Relaxed structures: InSiTe3

In InSiTe3, one In atom in 6 was replaced by Sr, Er or Lu. All runs used one cell of 30 atoms, in which the atoms and the lattice relaxed.

InSiTe3 (P-31m), relaxed in rVV10 (our DFT code):
{"group": "P-31m", "cell": {"a": 7.221, "c": 7.158}, "sites": [["In", "2c", "1/3", "2/3", 0], ["Si", "2e", 0, 0, 0.1636], ["Te", "6k", 0, 0.3366, 0.2708]]}

Sr substituting for In in InSiTe3 (P-31m), 1 in 6, relaxed in rVV10 (our DFT code):
{"group": "R32", "cell": {"a": 12.536, "c": 21.837}, "sites": [["In", "6c", 0, 0, 0.1684], ["In", "9e", 0, 0.3242, 0.5], ["Si", "18f", 0.0013, 0.664, 0.4462], ["Sr", "3b", 0, 0, 0.5], ["Te", "18f", 0.1009, 0.552, 0.0721], ["Te", "18f", 0.1047, 0.2245, 0.7443], ["Te", "18f", 0.1098, 0.8899, 0.078]]}

Sr substituting for In in InSiTe3 (P-31m), 1 in 6, relaxed in r2SCAN+D3(BJ) (VASP):
{"group": "R32", "cell": {"a": 12.318, "c": 22.079}, "sites": [["In", "6c", 0, 0, 0.1671], ["In", "9e", 0, 0.3258, 0.5], ["Si", "18f", 0.0012, 0.6698, 0.7809], ["Sr", "3b", 0, 0, 0.5], ["Te", "18f", 0.0984, 0.548, 0.0743], ["Te", "18f", 0.1043, 0.2232, 0.7483], ["Te", "18f", 0.11, 0.2208, 0.0808]]}

Er substituting for In in InSiTe3 (P-31m), 1 in 6, spin-polarized, relaxed in rVV10 (our DFT code):
{"group": "R32", "cell": {"a": 12.532, "c": 21.538}, "sites": [["Er", "3b", 0, 0, 0.5], ["In", "6c", 0, 0, 0.169], ["In", "9e", 0, 0.3277, 0.5], ["Si", "18f", 0.0006, 0.6636, 0.5544], ["Te", "18f", 0.1064, 0.2235, 0.7427], ["Te", "18f", 0.1082, 0.2194, 0.0776], ["Te", "18f", 0.1084, 0.8858, 0.4083]]}

Lu substituting for In in InSiTe3 (P-31m), 1 in 6, relaxed in rVV10 (our DFT code):
{"group": "R32", "cell": {"a": 12.511, "c": 21.564}, "sites": [["In", "6c", 0, 0, 0.1693], ["In", "9e", 0, 0.3289, 0.5], ["Lu", "3b", 0, 0, 0.5], ["Si", "18f", 0.0011, 0.664, 0.5542], ["Te", "18f", 0.1068, 0.8872, 0.4097], ["Te", "18f", 0.1071, 0.2231, 0.7424], ["Te", "18f", 0.1075, 0.2192, 0.078]]}

Lu substituting for In in InSiTe3 (P-31m), 1 in 6, relaxed in r2SCAN+D3(BJ) (VASP):
{"group": "R32", "cell": {"a": 12.288, "c": 21.749}, "sites": [["In", "6c", 0, 0, 0.1681], ["In", "9e", 0, 0.3296, 0.5], ["Lu", "3b", 0, 0, 0.5], ["Si", "18f", 0.0006, 0.6642, 0.553], ["Te", "18f", 0.106, 0.2219, 0.7459], ["Te", "18f", 0.1072, 0.2198, 0.0805], ["Te", "18f", 0.1095, 0.888, 0.4119]]}
